Relaxed structures: Ti2Pt3Ni3

One point defect at a time was put into Ti2Pt3Ni3: Pt-on-Ti antisite; Ti-on-Pt antisite (next to 6 Ni, 2 Pt and 4 Ti). The perfect cell has 32 atoms. Its lattice was held, and the atoms relaxed.

Ti2Pt3Ni3 (Pmmm), relaxed in r2SCAN+rVV10:
{"group": "Pmmm", "cell": {"a": 3.702, "b": 3.782, "c": 7.526}, "sites": [["Ni", "1b", 0.5, 0, 0], ["Ni", "1e", 0, 0.5, 0], ["Ni", "1g", 0, 0.5, 0.5], ["Pt", "1d", 0.5, 0, 0.5], ["Pt", "2t", 0.5, 0.5, 0.2407], ["Ti", "2q", 0, 0, 0.2415]]}

A neutral Pt-on-Ti antisite in Ti2Pt3Ni3 (Pmmm), 32-atom cell, relaxed in r2SCAN:
{"group": "Fmm2", "cell": {"a": 7.588, "b": 14.855, "c": 15.106}, "sites": [["Ni", "8b", 0.25, 0.25, 0.001], ["Ni", "8b", 0.25, 0.25, 0.2489], ["Ni", "8c", 0, 0.1249, 0.5009], ["Ni", "8c", 0, 0.1305, 0.0003], ["Ni", "8d", 0.2406, 0, 0.4997], ["Ni", "8d", 0.2492, 0, 0.7492], ["Pt", "4a", 0, 0, 0.8859], ["Pt", "8c", 0, 0.1233, 0.2489], ["Pt", "8c", 0, 0.1269, 0.7493], ["Pt", "16e", 0.2459, 0.1274, 0.3797], ["Pt", "16e", 0.2489, 0.1244, 0.1198], ["Ti", "4a", 0, 0, 0.1204], ["Ti", "4a", 0, 0, 0.3794], ["Ti", "4a", 0, 0, 0.619], ["Ti", "8c", 0, 0.2479, 0.3788], ["Ti", "8c", 0, 0.2492, 0.6216]]}

A neutral Pt-on-Ti antisite in Ti2Pt3Ni3 (Pmmm), 32-atom cell, relaxed in PBEsol:
{"group": "Fmm2", "cell": {"a": 7.549, "b": 14.805, "c": 15.014}, "sites": [["Ni", "8b", 0.25, 0.25, 0.0009], ["Ni", "8b", 0.25, 0.25, 0.2491], ["Ni", "8c", 0, 0.1248, 0.5008], ["Ni", "8c", 0, 0.1298, 0.0003], ["Ni", "8d", 0.2418, 0, 0.4997], ["Ni", "8d", 0.2495, 0, 0.7493], ["Pt", "4a", 0, 0, 0.8848], ["Pt", "8c", 0, 0.1235, 0.2491], ["Pt", "8c", 0, 0.1268, 0.7493], ["Pt", "16e", 0.2462, 0.1272, 0.3796], ["Pt", "16e", 0.2491, 0.1245, 0.12], ["Ti", "4a", 0, 0, 0.1203], ["Ti", "4a", 0, 0, 0.3793], ["Ti", "4a", 0, 0, 0.6194], ["Ti", "8c", 0, 0.2482, 0.3788], ["Ti", "8c", 0, 0.2493, 0.6215]]}

A neutral Pt-on-Ti antisite in Ti2Pt3Ni3 (Pmmm), 32-atom cell, relaxed in r2SCAN+rVV10:
{"group": "Fmm2", "cell": {"a": 7.564, "b": 14.809, "c": 15.051}, "sites": [["Ni", "8b", 0.25, 0.25, 0.001], ["Ni", "8b", 0.25, 0.25, 0.2489], ["Ni", "8c", 0, 0.125, 0.5009], ["Ni", "8c", 0, 0.1303, 0.0003], ["Ni", "8d", 0.2409, 0, 0.4997], ["Ni", "8d", 0.2492, 0, 0.7493], ["Pt", "4a", 0, 0, 0.8858], ["Pt", "8c", 0, 0.1234, 0.2489], ["Pt", "8c", 0, 0.1268, 0.7493], ["Pt", "16e", 0.246, 0.1273, 0.3797], ["Pt", "16e", 0.249, 0.1245, 0.1199], ["Ti", "4a", 0, 0, 0.1201], ["Ti", "4a", 0, 0, 0.3794], ["Ti", "4a", 0, 0, 0.6191], ["Ti", "8c", 0, 0.248, 0.3788], ["Ti", "8c", 0, 0.2492, 0.6215]]}

A neutral Ti-on-Pt antisite (next to 6 Ni, 2 Pt and 4 Ti) in Ti2Pt3Ni3 (Pmmm), 32-atom cell, spin-polarized, relaxed in r2SCAN:
{"group": "Fmm2", "cell": {"a": 7.588, "b": 14.855, "c": 15.106}, "sites": [["Ni", "8b", 0.25, 0.25, 0.376], ["Ni", "8c", 0, 0.1247, 0.6228], ["Ni", "8c", 0, 0.1253, 0.8764], ["Ni", "8c", 0, 0.1258, 0.3725], ["Ni", "8c", 0, 0.1258, 0.1266], ["Ni", "8d", 0.2446, 0, 0.8734], ["Pt", "4a", 0, 0, 0.4916], ["Pt", "4a", 0, 0, 0.7551], ["Pt", "4a", 0, 0, 0.9981], ["Pt", "8b", 0.25, 0.25, 0.1239], ["Pt", "8c", 0, 0.2473, 0.2544], ["Pt", "8c", 0, 0.25, 0.4954], ["Pt", "8d", 0.249, 0, 0.6281], ["Ti", "4a", 0, 0, 0.2563], ["Ti", "16e", 0.2421, 0.1272, 0.7542], ["Ti", "16e", 0.2497, 0.124, 0.4958]]}

A neutral Ti-on-Pt antisite (next to 6 Ni, 2 Pt and 4 Ti) in Ti2Pt3Ni3 (Pmmm), 32-atom cell, spin-polarized, relaxed in PBEsol:
{"group": "Fmm2", "cell": {"a": 7.549, "b": 14.805, "c": 15.014}, "sites": [["Ni", "8b", 0.25, 0.25, 0.376], ["Ni", "8c", 0, 0.1247, 0.6229], ["Ni", "8c", 0, 0.1253, 0.8763], ["Ni", "8c", 0, 0.1256, 0.1264], ["Ni", "8c", 0, 0.1257, 0.3726], ["Ni", "8d", 0.245, 0, 0.8735], ["Pt", "4a", 0, 0, 0.4919], ["Pt", "4a", 0, 0, 0.755], ["Pt", "4a", 0, 0, 0.9981], ["Pt", "8b", 0.25, 0.25, 0.1239], ["Pt", "8c", 0, 0.2475, 0.2544], ["Pt", "8c", 0, 0.25, 0.4955], ["Pt", "8d", 0.2491, 0, 0.6279], ["Ti", "4a", 0, 0, 0.2567], ["Ti", "16e", 0.2427, 0.1271, 0.754], ["Ti", "16e", 0.2498, 0.1241, 0.4959]]}

A neutral Ti-on-Pt antisite (next to 6 Ni, 2 Pt and 4 Ti) in Ti2Pt3Ni3 (Pmmm), 32-atom cell, spin-polarized, relaxed in r2SCAN+rVV10:
{"group": "Fmm2", "cell": {"a": 7.564, "b": 14.809, "c": 15.051}, "sites": [["Ni", "8b", 0.25, 0.25, 0.376], ["Ni", "8c", 0, 0.1247, 0.6229], ["Ni", "8c", 0, 0.1253, 0.8763], ["Ni", "8c", 0, 0.1258, 0.1265], ["Ni", "8c", 0, 0.1258, 0.3726], ["Ni", "8d", 0.2448, 0, 0.8735], ["Pt", "4a", 0, 0, 0.4917], ["Pt", "4a", 0, 0, 0.7551], ["Pt", "4a", 0, 0, 0.998], ["Pt", "8b", 0.25, 0.25, 0.1239], ["Pt", "8c", 0, 0.2475, 0.2544], ["Pt", "8c", 0, 0.25, 0.9954], ["Pt", "8d", 0.249, 0, 0.6279], ["Ti", "4a", 0, 0, 0.2563], ["Ti", "16e", 0.2424, 0.1271, 0.7542], ["Ti", "16e", 0.2497, 0.124, 0.4957]]}
